Crystal record: Zr2AlP (Pmn21)

This crystal was modelled from Zr2AlSb (Pmn21; itself made from ZrSi by substitution) by replacing Sb by P.

Structure relaxed by PBEsol in the program VASP. Relaxed separately: the machine-learned potential PET-MAD-S 1.6.

Computing times, on virtual CPUs of a shared server
Method | k-points | One run
PBEsol (VASP) | 9×5×6 | 2.6 min on 1 CPU
r2SCAN (VASP) | 9×5×6 | 5.2 min on 2 CPUs
PET-MAD-S 1.6 | n/a | under 1 s on 1 CPU
One run is the wall time to compute the 8-atom cell from scratch, at fixed geometry with those k-points, plus any analysis of its bands, orbitals and charges, which differs between methods.

The density of states is a broadened average over interpolated bands, and can be 20% or more from the value at the Fermi level itself. The formation energy's elemental references include orthorhombic P.

{"space_group": "Pmn21 (No. 31)", "abc_angstrom": [3.738, 7.053, 5.321], "angles": [90, 90, 90], "sites": [["Al", "2a", 0, 0.2073, 0.8605], ["Zr", "2a", 0, 0.5663, 0.1235], ["Zr", "2a", 0, 0.0825, 0.3733], ["P", "2a", 0, 0.7052, 0.6426]]}

At 0 K, PET-MAD-S 1.6 finds no imaginary vibration in a supercell of 32 atoms.

Property | Method and value
Formation energy (eV/atom) | PBEsol gives −0.958, PET-MAD-S 1.6 gives −0.998
Volume per atom (Å³) | PBEsol gives 17.54, PET-MAD-S 1.6 gives 17.95
Bulk modulus (GPa) | PET-MAD-S 1.6 gives 127
Density of states within 0.4 eV of E_F (states/eV per atom) | PBEsol gives 0.37

It has no band gap in PBEsol, and the states at the Fermi level are mainly Zr d.